Relaxed structures: PI5

In PI5, every I atom was replaced by Cl or Br. Each began in the structure of PI5, and the atoms and the lattice relaxed within its symmetry.

PI5 (P4/nmm), relaxed in rev-vdW-DF2 (Quantum ESPRESSO):
{"group": "P4/nmm", "origin": 2, "cell": {"a": 8.383, "c": 6.6}, "sites": [["I", "2c", 0.25, 0.25, 0.2247], ["I", "8i", 0.063, 0.75, 0.2535], ["P", "2c", 0.25, 0.25, 0.8508]]}

PCl5 (P4/nmm), unstable to distortion according to a learned potential, relaxed in rev-vdW-DF2 (Quantum ESPRESSO):
{"group": "P4/nmm", "origin": 2, "cell": {"a": 7.423, "c": 5.832}, "sites": [["Cl", "2c", 0.25, 0.25, 0.1726], ["Cl", "8i", 0.0282, 0.75, 0.2515], ["P", "2c", 0.25, 0.25, 0.8262]]}

PBr5 (P4/nmm), unstable to distortion according to a learned potential, relaxed in rev-vdW-DF2 (Quantum ESPRESSO):
{"group": "P4/nmm", "origin": 2, "cell": {"a": 7.757, "c": 6.265}, "sites": [["Br", "2c", 0.25, 0.25, 0.1808], ["Br", "8i", 0.045, 0.75, 0.2526], ["P", "2c", 0.25, 0.25, 0.8282]]}
